Relaxed structures: Zr2Ta2MoC5

One point defect at a time was put into Zr2Ta2MoC5: C vacancy (next to 6 Ta); Zr vacancy. The perfect cell has 30 atoms. Its lattice was held, and the atoms relaxed.

Zr2Ta2MoC5 (C2/m), relaxed in PBEsol:
{"group": "C2/m", "cell": {"a": 5.515, "b": 3.184, "c": 13.093, "beta": 98.07}, "sites": [["C", "2a", 0, 0, 0], ["C", "4i", 0.1017, 0.5, 0.8056], ["C", "4i", 0.1977, 0, 0.5925], ["Mo", "2d", 0, 0.5, 0.5], ["Ta", "4i", 0.1985, 0.5, 0.0965], ["Zr", "4i", 0.1008, 0, 0.3027]]}

A neutral C vacancy (next to 6 Ta) in Zr2Ta2MoC5 (C2/m), 30-atom cell, relaxed in PBEsol:
{"group": "C2/m", "cell": {"a": 5.515, "b": 9.552, "c": 13.093, "beta": 98.07}, "sites": [["C", "4h", 0, 0.3335, 0.5], ["C", "4i", 0.1028, 0.5, 0.3075], ["C", "4i", 0.1958, 0, 0.093], ["C", "8j", 0.1026, 0.1665, 0.3075], ["C", "8j", 0.1983, 0.3343, 0.092], ["Mo", "2b", 0, 0.5, 0], ["Mo", "4g", 0, 0.1627, 0], ["Ta", "4i", 0.1778, 0.5, 0.5992], ["Ta", "8j", 0.2106, 0.1776, 0.5991], ["Zr", "4i", 0.0992, 0, 0.7972], ["Zr", "8j", 0.1012, 0.3332, 0.8049]]}

A neutral C vacancy (next to 6 Ta) in Zr2Ta2MoC5 (C2/m), 30-atom cell, relaxed in r2SCAN:
{"group": "P-1", "cell": {"a": 5.554, "b": 5.554, "c": 13.173, "alpha": 81.93, "beta": 85.99, "gamma": 60.0}, "sites": [["C", "2i", 0, 0.1957, 0.4059], ["C", "2i", 0, 0.6029, 0.192], ["C", "2i", 0.3309, 0.1355, 0.5925], ["C", "2i", 0.3309, 0.5336, 0.4075], ["C", "2i", 0.3331, 0.3335, 0], ["C", "2i", 0.3337, 0.7299, 0.8079], ["C", "2i", 0.3337, 0.9364, 0.1921], ["Mo", "1g", 0, 0.5, 0.5], ["Mo", "2i", 0.3174, 0.8411, 0.5], ["Ta", "2i", 0, 0.3242, 0.0989], ["Ta", "2i", 0.3569, 0.6104, 0.0988], ["Ta", "2i", 0.3569, 0.0327, 0.9012], ["Zr", "2i", 0, 0.9017, 0.2956], ["Zr", "2i", 0.3338, 0.4339, 0.6945], ["Zr", "2i", 0.3338, 0.2323, 0.3056]]}

A neutral Zr vacancy in Zr2Ta2MoC5 (C2/m), 30-atom cell, relaxed in PBEsol:
29
Lattice="4.7759 2.7573 0 -0.0002 5.515 0 0.0001 -1.8383 12.9633" pbc="T T T"
C 1.593 2.757 0.005
C 4.775 2.757 0.005
C 3.184 5.515 0.004
Ta 1.63 0.898 1.327
Ta 3.184 3.722 1.328
Ta 4.738 6.413 1.327
C 0.036 1.817 2.471
C 3.184 1.88 2.473
C 1.555 4.575 2.471
Zr 0 0.001 3.952
Zr 1.592 2.758 3.954
C 1.6 0.915 5.286
C 3.184 3.684 5.288
C 4.768 6.43 5.286
Mo 3.187 1.704 6.447
Mo 1.702 4.666 6.449
Mo 4.662 4.661 6.449
C 0.002 -0.001 7.666
C 1.59 2.756 7.666
C 3.184 5.515 7.701
Zr 1.592 0.919 9.031
Zr 0 3.676 9.031
Zr 3.184 3.674 9.021
C 3.184 1.843 10.447
C 1.594 4.594 10.446
C 4.774 4.594 10.446
Ta 1.594 2.758 11.698
Ta 4.773 2.758 11.698
Ta 3.184 5.512 11.705
